Monoclinic MgSnSbAs from first principles

MgSnSbAs was built from MgSnPAs (Cc) by replacing P by Sb.

Structure relaxed by HSE06 in the program VASP. Relaxed separately: r2SCAN (VASP) and the machine-learned potential PET-MAD-S 1.6+D3(BJ).

Computing times, on virtual CPUs of a shared Intel Xeon server
Method | k-points | One run
HSE06 (VASP) | 3×3×3 | 5.6 min on 8 CPUs
r2SCAN (VASP) | 5×5×5 | 5.7 min on 1 CPU
MS-B86bl (VASP) | 5×5×5 | 5.5 min on 1 CPU
SCAN (VASP) | 5×5×5 | 3.6 min on 1 CPU
HSEsol (VASP) | 3×3×3 | 3 min on 8 CPUs
PET-MAD-S 1.6+D3(BJ) | n/a | under 1 s on 1 CPU
One run is the wall time to compute the 8-atom cell from scratch, at fixed geometry with those k-points, plus any analysis of its bands, orbitals and charges, which differs between methods. Semilocal runs correct the energies, forces and stresses of HSE06 (VASP) for a coarse k-mesh, and a single run's time leaves them out.

Spin-orbit coupling is left out of the properties listed below, though the crystal holds Sb. The HSE06 k-mesh is coarse, which can put its gap about 0.05 eV off.

Monoclinic, Cc (No. 9), with a = 8.947 Å, b = 8.946 Å, c = 7.571 Å, β = 125.4°
Mg 4a (0.229, 0.360, 0.500)
Sb 4a (0.370, 0.377, 0.251)
As 4a (0.369, 0.123, 0.749)
Sn 4a (0.255, 0.116, 0.000)

Mg has 2 As at 2.62 to 2.63 and 2 Sb at 2.82 to 2.83 Å; Sn has 2 As at 2.63 and 2 Sb at 2.80 to 2.81 Å.

At 0 K, PET-MAD-S 1.6+D3(BJ) finds no imaginary vibration in a supercell of 64 atoms.

Property | HSE06 | r2SCAN | PET-MAD-S 1.6+D3(BJ)
Band gap (eV) | 0.99 | 0.73 | n/a
Formation energy (eV/atom) | −0.298 | −0.307 | −0.280
Volume per atom (Å³) | 30.88 | 31.01 | 30.54
Bulk modulus (GPa) | n/a | n/a | 46
Harmonic-mean electron mass (m_e) | 0.079 | 0.075 | n/a
Harmonic-mean hole mass (m_e) | 0.16 | 0.14 | n/a

In HSE06 the gap is direct; the valence edge is mainly Sb p and As p. PBEsol in the program VASP disagrees on the band gap, giving 0.29 eV. Local-orbital PBEsol in the program SIESTA disagrees on the band gap, giving 0.32 eV.